Relaxed structures: ThCoGa4

A uniaxial stress strained ThCoGa4 along [001]. Positive strain is tensile. Indices refer to the conventional cell of the ordered crystal (Cmcm). The atoms and the rest of the lattice relaxed, so that the only stress is the imposed one.

ThCoGa4 (Cmcm), relaxed in AM05 (VASP):
{"group": "Cmcm", "cell": {"a": 4.11, "b": 15.443, "c": 6.504}, "sites": [["Co", "4c", 0, 0.2734, 0.75], ["Ga", "4a", 0, 0, 0], ["Ga", "4c", 0, 0.423, 0.75], ["Ga", "8f", 0, 0.1897, 0.056], ["Th", "4c", 0, 0.383, 0.25]]}

ThCoGa4 (Cmcm), relaxed in r2SCAN+SOC (our DFT code):
{"group": "Cmcm", "cell": {"a": 4.134, "b": 15.602, "c": 6.56}, "sites": [["Co", "4c", 0, 0.2735, 0.75], ["Ga", "4a", 0, 0, 0], ["Ga", "4c", 0, 0.4218, 0.75], ["Ga", "8f", 0, 0.1912, 0.0564], ["Th", "4c", 0, 0.3844, 0.25]]}

ThCoGa4 (Cmcm), -1.5% uniaxial strain along [001], relaxed in r2SCAN (our DFT code):
{"group": "Cmcm", "cell": {"a": 4.167, "b": 15.656, "c": 6.457}, "sites": [["Co", "4c", 0, 0.2749, 0.75], ["Ga", "4a", 0, 0, 0], ["Ga", "4c", 0, 0.4223, 0.75], ["Ga", "8f", 0, 0.1911, 0.0556], ["Th", "4c", 0, 0.3847, 0.25]]}

ThCoGa4 (Cmcm), -1.5% uniaxial strain along [001], relaxed in PBEsol (our DFT code):
{"group": "Cmcm", "cell": {"a": 4.146, "b": 15.509, "c": 6.413}, "sites": [["Co", "4c", 0, 0.275, 0.75], ["Ga", "4a", 0, 0, 0], ["Ga", "4c", 0, 0.4236, 0.75], ["Ga", "8f", 0, 0.1896, 0.055], ["Th", "4c", 0, 0.3834, 0.25]]}

ThCoGa4 (Cmcm), -1.5% uniaxial strain along [001], relaxed in r2SCAN+SOC (our DFT code):
{"group": "Cmcm", "cell": {"a": 4.163, "b": 15.651, "c": 6.461}, "sites": [["Co", "4c", 0, 0.2748, 0.75], ["Ga", "4a", 0, 0, 0], ["Ga", "4c", 0, 0.4223, 0.75], ["Ga", "8f", 0, 0.1912, 0.0557], ["Th", "4c", 0, 0.3847, 0.25]]}

ThCoGa4 (Cmcm), -3% uniaxial strain along [001], relaxed in r2SCAN (our DFT code):
{"group": "Cmcm", "cell": {"a": 4.196, "b": 15.705, "c": 6.359}, "sites": [["Co", "4c", 0, 0.2764, 0.75], ["Ga", "4a", 0, 0, 0], ["Ga", "4c", 0, 0.423, 0.75], ["Ga", "8f", 0, 0.191, 0.0547], ["Th", "4c", 0, 0.3849, 0.25]]}

ThCoGa4 (Cmcm), -3% uniaxial strain along [001], relaxed in PBEsol (our DFT code):
{"group": "Cmcm", "cell": {"a": 4.175, "b": 15.558, "c": 6.316}, "sites": [["Co", "4c", 0, 0.2765, 0.75], ["Ga", "4a", 0, 0, 0], ["Ga", "4c", 0, 0.4243, 0.75], ["Ga", "8f", 0, 0.1894, 0.054], ["Th", "4c", 0, 0.3836, 0.25]]}

ThCoGa4 (Cmcm), -3% uniaxial strain along [001], relaxed in r2SCAN+SOC (our DFT code):
{"group": "Cmcm", "cell": {"a": 4.191, "b": 15.702, "c": 6.363}, "sites": [["Co", "4c", 0, 0.2763, 0.75], ["Ga", "4a", 0, 0, 0], ["Ga", "4c", 0, 0.4229, 0.75], ["Ga", "8f", 0, 0.191, 0.0548], ["Th", "4c", 0, 0.3849, 0.25]]}

ThCoGa4 (Cmcm), -4.5% uniaxial strain along [001], relaxed in r2SCAN (our DFT code):
{"group": "Cmcm", "cell": {"a": 4.224, "b": 15.761, "c": 6.26}, "sites": [["Co", "4c", 0, 0.278, 0.75], ["Ga", "4a", 0, 0, 0], ["Ga", "4c", 0, 0.4237, 0.75], ["Ga", "8f", 0, 0.1908, 0.0535], ["Th", "4c", 0, 0.3851, 0.25]]}

ThCoGa4 (Cmcm), -4.5% uniaxial strain along [001], relaxed in PBEsol (our DFT code):
{"group": "Cmcm", "cell": {"a": 4.204, "b": 15.613, "c": 6.218}, "sites": [["Co", "4c", 0, 0.2782, 0.75], ["Ga", "4a", 0, 0, 0], ["Ga", "4c", 0, 0.4251, 0.75], ["Ga", "8f", 0, 0.1892, 0.0527], ["Th", "4c", 0, 0.3837, 0.25]]}

ThCoGa4 (Cmcm), -4.5% uniaxial strain along [001], relaxed in AM05 (VASP):
{"group": "Cmcm", "cell": {"a": 4.198, "b": 15.586, "c": 6.211}, "sites": [["Co", "4c", 0, 0.2781, 0.75], ["Ga", "4a", 0, 0, 0], ["Ga", "4c", 0, 0.425, 0.75], ["Ga", "8f", 0, 0.1892, 0.0529], ["Th", "4c", 0, 0.3835, 0.25]]}

ThCoGa4 (Cmcm), -4.5% uniaxial strain along [001], relaxed in r2SCAN+SOC (our DFT code):
{"group": "Cmcm", "cell": {"a": 4.219, "b": 15.756, "c": 6.264}, "sites": [["Co", "4c", 0, 0.2779, 0.75], ["Ga", "4a", 0, 0, 0], ["Ga", "4c", 0, 0.4236, 0.75], ["Ga", "8f", 0, 0.1909, 0.0536], ["Th", "4c", 0, 0.3851, 0.25]]}

ThCoGa4 (Cmcm), -4.5% uniaxial strain along [001], other dimensions held, relaxed in r2SCAN (our DFT code):
{"group": "Cmcm", "cell": {"a": 4.139, "b": 15.608, "c": 6.26}, "sites": [["Co", "4c", 0, 0.2768, 0.75], ["Ga", "4a", 0, 0, 0], ["Ga", "4c", 0, 0.4235, 0.75], ["Ga", "8f", 0, 0.1902, 0.0543], ["Th", "4c", 0, 0.3849, 0.25]]}

ThCoGa4 (Cmcm), -4.5% uniaxial strain along [001], other dimensions held, relaxed in PBEsol (our DFT code):
{"group": "Cmcm", "cell": {"a": 4.116, "b": 15.459, "c": 6.218}, "sites": [["Co", "4c", 0, 0.2769, 0.75], ["Ga", "4a", 0, 0, 0], ["Ga", "4c", 0, 0.4248, 0.75], ["Ga", "8f", 0, 0.1887, 0.0536], ["Th", "4c", 0, 0.3838, 0.25]]}

ThCoGa4 (Cmcm), -4.5% uniaxial strain along [001], other dimensions held, relaxed in r2SCAN+SOC (our DFT code):
{"group": "Cmcm", "cell": {"a": 4.134, "b": 15.603, "c": 6.264}, "sites": [["Co", "4c", 0, 0.2767, 0.75], ["Ga", "4a", 0, 0, 0], ["Ga", "4c", 0, 0.4235, 0.75], ["Ga", "8f", 0, 0.1903, 0.0544], ["Th", "4c", 0, 0.3849, 0.25]]}
